Relaxed structures: LaAgInGa

Films of LaAgInGa with (110) faces were cut to different thicknesses. Each has the bulk's composition, and bare surfaces. The in-plane lattice was held at the bulk's, and all atoms relaxed.

LaAgInGa (F-43m), relaxed in PBEsol:
{"group": "F-43m", "cell": {"a": 7.097}, "sites": [["Ag", "4c", 0.25, 0.25, 0.25], ["Ga", "4d", 0.25, 0.25, 0.75], ["In", "4b", 0, 0, 0.5], ["La", "4a", 0, 0, 0]]}

LaAgInGa (F-43m), relaxed in r2SCAN+rVV10:
{"group": "F-43m", "cell": {"a": 7.146}, "sites": [["Ag", "4c", 0.25, 0.25, 0.25], ["Ga", "4d", 0.25, 0.25, 0.75], ["In", "4b", 0, 0, 0.5], ["La", "4a", 0, 0, 0]]}

The (110) surface of LaAgInGa (F-43m), 5.0 Å film, relaxed in r2SCAN:
8
Lattice="7.1888 0 0 0 5.0833 0 0 0 15.5121" pbc="T T F"
Ga 1.49 0 6.098
La 3.461 2.542 6.322
Ag 5.771 0 6.492
In 0.06 2.542 6.932
In 3.655 0 8.58
Ag 2.177 2.542 9.02
La 7.056 0 9.19
Ga 5.085 2.542 9.414

The (110) surface of LaAgInGa (F-43m), 5.0 Å film, relaxed in PBEsol:
8
Lattice="7.0973 0 0 0 5.0186 0 0 0 15.5121" pbc="T T F"
Ga 1.478 0 6.127
La 3.439 2.509 6.328
Ag 5.683 0 6.534
In 0.047 2.509 6.934
In 3.595 0 8.578
Ag 2.134 2.509 8.978
La 6.987 0 9.184
Ga 5.026 2.509 9.385

The (110) surface of LaAgInGa (F-43m), 5.0 Å film, relaxed in r2SCAN+rVV10:
8
Lattice="7.146 0 0 0 5.053 0 0 0 15.5121" pbc="T T F"
Ga 1.476 0 6.114
La 3.452 2.526 6.302
Ag 5.737 0 6.516
In 0.054 2.526 6.936
In 3.627 0 8.576
Ag 2.165 2.526 8.997
La 7.025 0 9.21
Ga 5.049 2.526 9.398

The (110) surface of LaAgInGa (F-43m), 7.5 Å film, relaxed in r2SCAN:
12
Lattice="7.1888 0 0 0 5.0833 0 0 0 18.0242" pbc="T T F"
Ga 1.621 0 6.07
Ag 5.611 0 6.437
In 0.016 2.542 6.553
La 3.563 2.542 6.554
In 3.567 0 9.012
La 7.187 0 9.012
Ag 1.763 2.542 9.012
Ga 5.399 2.542 9.012
In 0.016 2.542 11.471
La 3.563 2.542 11.471
Ag 5.611 0 11.587
Ga 1.621 0 11.954

The (110) surface of LaAgInGa (F-43m), 7.5 Å film, relaxed in PBEsol:
12
Lattice="7.0973 0 0 0 5.0186 0 0 0 18.0242" pbc="T T F"
Ga 1.62 0 6.121
Ag 5.468 0 6.549
In 0.025 2.509 6.595
La 3.53 2.509 6.555
La 0.025 0 9.012
In 3.521 0 9.012
Ag 1.784 2.509 9.012
Ga 5.322 2.509 9.012
In 0.025 2.509 11.429
Ag 5.468 0 11.475
La 3.53 2.509 11.469
Ga 1.62 0 11.903

The (110) surface of LaAgInGa (F-43m), 7.5 Å film, relaxed in r2SCAN+rVV10:
12
Lattice="7.146 0 0 0 5.053 0 0 0 18.0242" pbc="T T F"
Ga 1.597 0 6.069
Ag 5.555 0 6.483
La 3.543 2.526 6.545
In 0.019 2.526 6.568
La 0.022 0 9.012
In 3.56 0 9.012
Ag 1.778 2.526 9.012
Ga 5.366 2.526 9.012
Ag 5.555 0 11.541
In 0.019 2.526 11.456
La 3.543 2.526 11.479
Ga 1.597 0 11.956

The (110) surface of LaAgInGa (F-43m), 10.0 Å film, relaxed in r2SCAN:
16
Lattice="7.1888 0 0 0 5.0833 0 0 0 20.5363" pbc="T T F"
Ga 1.553 0 6.194
In 0.015 2.542 6.44
La 3.491 2.542 6.385
Ag 5.701 0 6.593
In 3.582 0 8.781
Ag 1.71 2.542 8.84
Ga 5.47 2.542 8.789
La 0.044 0 9.293
La 3.639 2.542 11.243
Ga 1.875 0 11.747
Ag 5.305 0 11.696
In 7.177 2.542 11.756
Ag 2.107 2.542 13.944
In 3.609 0 14.096
La 7.086 0 14.151
Ga 5.147 2.542 14.342

The (110) surface of LaAgInGa (F-43m), 10.0 Å film, relaxed in PBEsol:
16
Lattice="7.0973 0 0 0 5.0186 0 0 0 20.5363" pbc="T T F"
Ga 1.571 0 6.261
La 3.493 2.509 6.529
Ag 5.576 0 6.6
In 0.016 2.509 6.562
In 3.509 0 8.885
Ga 5.389 2.509 8.927
Ag 1.713 2.509 8.957
La 0.025 0 9.183
La 3.574 2.509 11.353
Ga 1.84 0 11.61
Ag 5.262 0 11.58
In 7.058 2.509 11.651
Ag 2.027 2.509 13.936
In 3.565 0 13.974
La 7.042 0 14.008
Ga 5.12 2.509 14.275

The (110) surface of LaAgInGa (F-43m), 10.0 Å film, relaxed in r2SCAN+rVV10:
16
Lattice="7.146 0 0 0 5.053 0 0 0 20.5363" pbc="T T F"
Ga 1.541 0 6.204
La 3.477 2.526 6.402
In 0.015 2.526 6.473
Ag 5.656 0 6.607
In 3.561 0 8.801
Ga 5.429 2.526 8.814
Ag 1.715 2.526 8.862
La 0.042 0 9.276
La 3.615 2.526 11.26
Ga 1.856 0 11.722
Ag 5.288 0 11.674
In 7.134 2.526 11.736
Ag 2.083 2.526 13.929
In 3.588 0 14.063
La 7.05 0 14.134
Ga 5.114 2.526 14.333

The (110) surface of LaAgInGa (F-43m), 12.6 Å film, relaxed in r2SCAN:
20
Lattice="7.1888 0 0 0 5.0833 0 0 0 23.0484" pbc="T T F"
Ag 6.061 0 6.013
Ga 1.753 0 6.289
In 0.017 2.542 6.463
La 3.682 2.542 6.587
Ag 1.697 2.542 8.926
In 3.432 0 8.986
La 7.061 0 9.041
Ga 5.347 2.542 9.079
Ga 1.697 0 11.524
Ag 5.192 0 11.524
La 3.438 2.542 11.524
In 7.056 2.542 11.524
La 7.061 0 14.007
Ga 5.347 2.542 13.969
In 3.432 0 14.062
Ag 1.697 2.542 14.122
La 3.682 2.542 16.461
In 0.017 2.542 16.586
Ga 1.753 0 16.759
Ag 6.061 0 17.036

The (110) surface of LaAgInGa (F-43m), 12.6 Å film, relaxed in PBEsol:
20
Lattice="7.0973 0 0 0 5.0186 0 0 0 23.0484" pbc="T T F"
Ga 1.547 0 6.299
Ag 5.589 0 6.552
La 3.551 2.509 6.564
In 7.091 2.509 6.591
In 3.527 0 8.906
Ag 1.792 2.509 8.991
Ga 5.322 2.509 9.037
La 0.013 0 9.168
Ga 1.89 0 11.524
Ag 5.169 0 11.524
La 3.53 2.509 11.524
In 7.07 2.509 11.524
La 0.013 0 13.881
Ga 5.322 2.509 14.011
In 3.527 0 14.143
Ag 1.792 2.509 14.058
Ag 5.589 0 16.496
La 3.551 2.509 16.484
In 7.091 2.509 16.457
Ga 1.547 0 16.749

The (110) surface of LaAgInGa (F-43m), 12.6 Å film, relaxed in r2SCAN+rVV10:
20
Lattice="7.146 0 0 0 5.053 0 0 0 23.0484" pbc="T T F"
Ag 5.981 0 6.07
Ga 1.725 0 6.307
In 0.014 2.526 6.494
La 3.651 2.526 6.596
In 3.429 0 8.989
Ag 1.698 2.526 8.95
La 7.032 0 9.058
Ga 5.318 2.526 9.083
Ga 1.705 0 11.524
Ag 5.174 0 11.524
La 3.433 2.526 11.524
In 7.026 2.526 11.524
La 7.032 0 13.991
Ga 5.318 2.526 13.965
In 3.429 0 14.059
Ag 1.698 2.526 14.098
La 3.651 2.526 16.452
In 0.014 2.526 16.554
Ga 1.725 0 16.741
Ag 5.981 0 16.979
